Relaxed structures: ZrNi2Si2

In ZrNi2Si2, one Zr atom in 5 was replaced by Ti, Hf or Ta. All runs used one cell of 25 atoms, in which the atoms and the lattice relaxed.

ZrNi2Si2 (I4/mmm), relaxed in SG4 (VASP):
{"group": "I4/mmm", "cell": {"a": 3.73, "c": 9.644}, "sites": [["Ni", "4d", 0, 0.5, 0.25], ["Si", "4e", 0, 0, 0.3802], ["Zr", "2a", 0, 0, 0]]}

ZrNi2Si2 (I4/mmm), relaxed in r2SCAN+rVV10+SOC (our DFT code):
{"group": "I4/mmm", "cell": {"a": 3.74, "c": 9.63}, "sites": [["Ni", "4d", 0, 0.5, 0.25], ["Si", "4e", 0, 0, 0.3795], ["Zr", "2a", 0, 0, 0]]}

Ti substituting for Zr in ZrNi2Si2 (I4/mmm), 1 in 5, relaxed in r2SCAN (our DFT code):
{"group": "I4/m", "cell": {"a": 8.323, "c": 9.681}, "sites": [["Ni", "4d", 0, 0.5, 0.25], ["Ni", "16i", 0.1002, 0.2004, 0.2508], ["Si", "4e", 0, 0, 0.3805], ["Si", "16i", 0.0989, 0.7032, 0.1195], ["Ti", "2a", 0, 0, 0], ["Zr", "8h", 0.099, 0.6993, 0.5]]}

Ti substituting for Zr in ZrNi2Si2 (I4/mmm), 1 in 5, relaxed in PBEsol (our DFT code):
{"group": "I4/m", "cell": {"a": 8.279, "c": 9.678}, "sites": [["Ni", "4d", 0, 0.5, 0.25], ["Ni", "16i", 0.1002, 0.2004, 0.251], ["Si", "4e", 0, 0, 0.381], ["Si", "16i", 0.0988, 0.7032, 0.119], ["Ti", "2a", 0, 0, 0], ["Zr", "8h", 0.0991, 0.6992, 0.5]]}

Ti substituting for Zr in ZrNi2Si2 (I4/mmm), 1 in 5, relaxed in SG4 (VASP):
{"group": "I4/m", "cell": {"a": 8.276, "c": 9.69}, "sites": [["Ni", "4d", 0, 0.5, 0.25], ["Ni", "16i", 0.1002, 0.2004, 0.251], ["Si", "4e", 0, 0, 0.3813], ["Si", "16i", 0.0988, 0.7032, 0.1186], ["Ti", "2a", 0, 0, 0], ["Zr", "8h", 0.0991, 0.6992, 0.5]]}

Ti substituting for Zr in ZrNi2Si2 (I4/mmm), 1 in 5, relaxed in HSE06 (our DFT code):
{"group": "I4/m", "cell": {"a": 8.336, "c": 9.601}, "sites": [["Ni", "4d", 0, 0.5, 0.25], ["Ni", "16i", 0.1002, 0.2005, 0.2506], ["Si", "4e", 0, 0, 0.3795], ["Si", "16i", 0.0989, 0.7033, 0.1203], ["Ti", "2a", 0, 0, 0], ["Zr", "8h", 0.0988, 0.6994, 0.5]]}

Hf substituting for Zr in ZrNi2Si2 (I4/mmm), 1 in 5, relaxed in r2SCAN (our DFT code):
{"group": "I4/m", "cell": {"a": 8.375, "c": 9.636}, "sites": [["Hf", "2a", 0, 0, 0], ["Ni", "4d", 0, 0.5, 0.25], ["Ni", "16i", 0.0999, 0.1997, 0.2493], ["Si", "4e", 0, 0, 0.3796], ["Si", "16i", 0.1001, 0.7001, 0.1203], ["Zr", "8h", 0.0998, 0.7, 0.5]]}

Hf substituting for Zr in ZrNi2Si2 (I4/mmm), 1 in 5, relaxed in PBEsol (our DFT code):
{"group": "I4/m", "cell": {"a": 8.335, "c": 9.627}, "sites": [["Hf", "2a", 0, 0, 0], ["Ni", "4d", 0, 0.5, 0.25], ["Ni", "16i", 0.0999, 0.1997, 0.2493], ["Si", "4e", 0, 0, 0.38], ["Si", "16i", 0.1002, 0.6999, 0.1199], ["Zr", "8h", 0.0998, 0.7001, 0.5]]}

Hf substituting for Zr in ZrNi2Si2 (I4/mmm), 1 in 5, relaxed in SG4 (VASP):
{"group": "I4/m", "cell": {"a": 8.333, "c": 9.637}, "sites": [["Hf", "2a", 0, 0, 0], ["Ni", "4d", 0, 0.5, 0.25], ["Ni", "16i", 0.0999, 0.1997, 0.2493], ["Si", "4e", 0, 0, 0.3803], ["Si", "16i", 0.1002, 0.6999, 0.1196], ["Zr", "8h", 0.0998, 0.7, 0.5]]}

Hf substituting for Zr in ZrNi2Si2 (I4/mmm), 1 in 5, relaxed in HSE06 (our DFT code):
{"group": "I4/m", "cell": {"a": 8.394, "c": 9.559}, "sites": [["Hf", "2a", 0, 0, 0], ["Ni", "4d", 0, 0.5, 0.25], ["Ni", "16i", 0.0999, 0.1996, 0.2492], ["Si", "4e", 0, 0, 0.3787], ["Si", "16i", 0.1002, 0.6997, 0.1214], ["Zr", "8h", 0.0998, 0.7, 0.5]]}

Ta substituting for Zr in ZrNi2Si2 (I4/mmm), 1 in 5, relaxed in r2SCAN (our DFT code):
{"group": "I4/m", "cell": {"a": 8.295, "c": 9.71}, "sites": [["Ni", "4d", 0, 0.5, 0.25], ["Ni", "16i", 0.0997, 0.1997, 0.2502], ["Si", "4e", 0, 0, 0.3811], ["Si", "16i", 0.0995, 0.7029, 0.1193], ["Ta", "2a", 0, 0, 0], ["Zr", "8h", 0.0984, 0.6986, 0.5]]}

Ta substituting for Zr in ZrNi2Si2 (I4/mmm), 1 in 5, relaxed in PBEsol (our DFT code):
{"group": "I4/m", "cell": {"a": 8.255, "c": 9.706}, "sites": [["Ni", "4d", 0, 0.5, 0.25], ["Ni", "16i", 0.0998, 0.1997, 0.2501], ["Si", "4e", 0, 0, 0.3815], ["Si", "16i", 0.0996, 0.7026, 0.1189], ["Ta", "2a", 0, 0, 0], ["Zr", "8h", 0.0985, 0.6987, 0.5]]}

Ta substituting for Zr in ZrNi2Si2 (I4/mmm), 1 in 5, relaxed in SG4 (VASP):
{"group": "I4/m", "cell": {"a": 8.255, "c": 9.712}, "sites": [["Ni", "4d", 0, 0.5, 0.25], ["Ni", "16i", 0.0998, 0.1997, 0.2502], ["Si", "4e", 0, 0, 0.3818], ["Si", "16i", 0.0996, 0.7026, 0.1186], ["Ta", "2a", 0, 0, 0], ["Zr", "8h", 0.0985, 0.6987, 0.5]]}

Ta substituting for Zr in ZrNi2Si2 (I4/mmm), 1 in 5, relaxed in r2SCAN+rVV10+SOC (our DFT code):
{"group": "I4/m", "cell": {"a": 8.273, "c": 9.697}, "sites": [["Ni", "4d", 0, 0.5, 0.25], ["Ni", "16i", 0.0997, 0.1997, 0.2501], ["Si", "4e", 0, 0, 0.3812], ["Si", "16i", 0.0996, 0.7028, 0.1192], ["Ta", "2a", 0, 0, 0], ["Zr", "8h", 0.0984, 0.6986, 0.5]]}

Ta substituting for Zr in ZrNi2Si2 (I4/mmm), 1 in 5, relaxed in HSE06 (our DFT code):
{"group": "I4/m", "cell": {"a": 8.312, "c": 9.628}, "sites": [["Ni", "4d", 0, 0.5, 0.25], ["Ni", "16i", 0.0995, 0.1999, 0.2498], ["Si", "4e", 0, 0, 0.38], ["Si", "16i", 0.0998, 0.7028, 0.1202], ["Ta", "2a", 0, 0, 0], ["Zr", "8h", 0.098, 0.6986, 0.5]]}
